Computed properties of Na2TaNbO6 (R3)

Na2TaNbO6 was modelled from Li2TaNbO6 (R3; itself made from LiNbO3 by substitution) by replacing Li by Na.

Method
We optimised the atoms and lattice with plane-wave PBE in our DFT code, keeping the symmetry. We then ran the hybrid HSE06@PBE (GPAW) on the result. For comparison we relaxed it with the machine-learned potential MACE-MPA-0 and r2SCAN (our DFT code).

Computing times, on virtual CPUs of a shared Intel Xeon (Granite Rapids) server
Method | k-points | One run
PBE (our DFT code) | 6×6×6 | 84 s on 1 CPU
r2SCAN (our DFT code) | 6×6×6 | 13 s on 4 CPUs
HSE06@PBE (GPAW) | 3×3×3 | not given
MACE-MPA-0 | n/a | under 1 s on 1 CPU
One run is the wall time to compute the 10-atom cell from scratch, at fixed geometry with those k-points, plus any analysis of its bands, orbitals and charges, which differs between methods.

In PBE, the conduction edge lies off the points of symmetry and was only roughly located, which at times puts the electron mass 10% or more off.

Structure
The crystal is trigonal (R3). Its primitive cell in POSCAR format:
Na2TaNbO6
1.0
0 3.1075 -5.3054
2.6912 -1.5538 -5.3054
-2.6912 -1.5538 -5.3054
Na O Nb Ta
2 6 1 1
Direct
0.6422 0.6422 0.6422
0.3598 0.3598 0.3598
0.0301 0.4386 0.8168
0.8168 0.0301 0.4386
0.4386 0.8168 0.0301
0.9693 0.5604 0.1826
0.1826 0.9693 0.5604
0.5604 0.1826 0.9693
0.8495 0.8495 0.8495
0.1507 0.1507 0.1507

Na has 6 O at 2.38 to 2.53 Å; Ta has 6 O at 1.92 to 2.12 Å; Nb has 6 O at 1.91 to 2.13 Å.

Stability
At 0 K, PBE finds no imaginary vibration at the zone centre.

Properties
Band gap (eV): PBE gives 4.28, HSE06@PBE gives 6.23, r2SCAN gives 4.79
Formation energy (eV/atom): PBE gives −2.576, MACE-MPA-0 gives −2.698, r2SCAN gives −2.804
Volume per atom (Å³): PBE gives 13.31, MACE-MPA-0 gives 13.44, r2SCAN gives 12.81
Bulk modulus (GPa): PBE gives 78, MACE-MPA-0 gives 75
Harmonic-mean electron mass (m_e): PBE gives 2.954
Shear modulus (GPa): PBE gives 38, MACE-MPA-0 gives 40

In PBE the gap is nearly direct; the valence edge is mainly O p.